Relaxed structures: BaPdO3

The crystal structure of BaPdO3 was changed from P63mc to C2/m, P63/mmc or Pm-3m. The composition was held, and the atoms and the lattice relaxed within each structure's symmetry.

BaPdO3 (P63mc), relaxed in LDA (Quantum ESPRESSO):
{"group": "P6_3mc", "cell": {"a": 5.598, "c": 5.322}, "sites": [["Ba", "2b", "1/3", "2/3", 0.0053], ["O", "6c", 0.154, 0.308, 0.3985], ["Pd", "2a", 0, 0, 0.1502]]}

BaPdO3 (P63mc), relaxed in OFR2 (VASP):
{"group": "P6_3mc", "cell": {"a": 5.654, "c": 5.334}, "sites": [["Ba", "2b", "1/3", "2/3", 0.0013], ["O", "6c", 0.1541, 0.3083, 0.3995], ["Pd", "2a", 0, 0, 0.1513]]}

BaPdO3 (P63mc), relaxed in WC (SIESTA):
{"group": "P6_3mc", "cell": {"a": 5.643, "c": 5.347}, "sites": [["Ba", "2b", "1/3", "2/3", 0.9975], ["O", "6c", 0.1548, 0.3095, 0.4004], ["Pd", "2a", 0, 0, 0.1525]]}

BaPdO3 (C2/m), relaxed in LDA (Quantum ESPRESSO):
{"group": "C2/m", "cell": {"a": 9.844, "b": 5.574, "c": 5.311, "beta": 101.43}, "sites": [["Ba", "4i", 0.1686, 0.5, 0.7331], ["O", "4i", 0.1554, 0, 0.8087], ["O", "8j", 0.0783, 0.2324, 0.2812], ["Pd", "2a", 0, 0, 0], ["Pd", "2c", 0, 0, 0.5]]}

BaPdO3 (C2/m), relaxed in OFR2 (VASP):
{"group": "C2/m", "cell": {"a": 9.916, "b": 5.633, "c": 5.328, "beta": 100.91}, "sites": [["Ba", "4i", 0.1683, 0.5, 0.7359], ["O", "4i", 0.1555, 0, 0.8066], ["O", "8j", 0.0784, 0.2323, 0.2798], ["Pd", "2a", 0, 0, 0], ["Pd", "2c", 0, 0, 0.5]]}

BaPdO3 (C2/m), relaxed in WC (SIESTA):
{"group": "C2/m", "cell": {"a": 9.901, "b": 5.624, "c": 5.336, "beta": 100.38}, "sites": [["Ba", "4i", 0.1683, 0.5, 0.7371], ["O", "4i", 0.1558, 0, 0.8041], ["O", "8j", 0.0784, 0.2334, 0.2786], ["Pd", "2a", 0, 0, 0], ["Pd", "2c", 0, 0, 0.5]]}

BaPdO3 (P63/mmc), unstable to distortion according to a learned potential, relaxed in LDA (Quantum ESPRESSO):
{"group": "P6_3/mmc", "cell": {"a": 5.585, "c": 5.229}, "sites": [["Ba", "2c", "1/3", "2/3", 0.25], ["O", "6h", 0.1566, 0.3132, 0.75], ["Pd", "2a", 0, 0, 0]]}

BaPdO3 (P63/mmc), unstable to distortion according to a learned potential, relaxed in OFR2 (VASP):
{"group": "P6_3/mmc", "cell": {"a": 5.638, "c": 5.261}, "sites": [["Ba", "2c", "1/3", "2/3", 0.25], ["O", "6h", 0.1563, 0.3126, 0.75], ["Pd", "2a", 0, 0, 0]]}

BaPdO3 (P63/mmc), unstable to distortion according to a learned potential, relaxed in WC (SIESTA):
{"group": "P6_3/mmc", "cell": {"a": 5.635, "c": 5.271}, "sites": [["Ba", "2c", "1/3", "2/3", 0.25], ["O", "6h", 0.1568, 0.3136, 0.75], ["Pd", "2a", 0, 0, 0]]}

BaPdO3 (Pm-3m), unstable to distortion according to a learned potential, relaxed in LDA (Quantum ESPRESSO):
{"group": "Pm-3m", "cell": {"a": 4.007}, "sites": [["Ba", "1a", 0, 0, 0], ["O", "3c", 0, 0.5, 0.5], ["Pd", "1b", 0.5, 0.5, 0.5]]}

BaPdO3 (Pm-3m), unstable to distortion according to a learned potential, relaxed in OFR2 (VASP):
{"group": "Pm-3m", "cell": {"a": 4.038}, "sites": [["Ba", "1a", 0, 0, 0], ["O", "3c", 0, 0.5, 0.5], ["Pd", "1b", 0.5, 0.5, 0.5]]}

BaPdO3 (Pm-3m), unstable to distortion according to a learned potential, relaxed in WC (SIESTA):
{"group": "Pm-3m", "cell": {"a": 4.044}, "sites": [["Ba", "1a", 0, 0, 0], ["O", "3c", 0, 0.5, 0.5], ["Pd", "1b", 0.5, 0.5, 0.5]]}
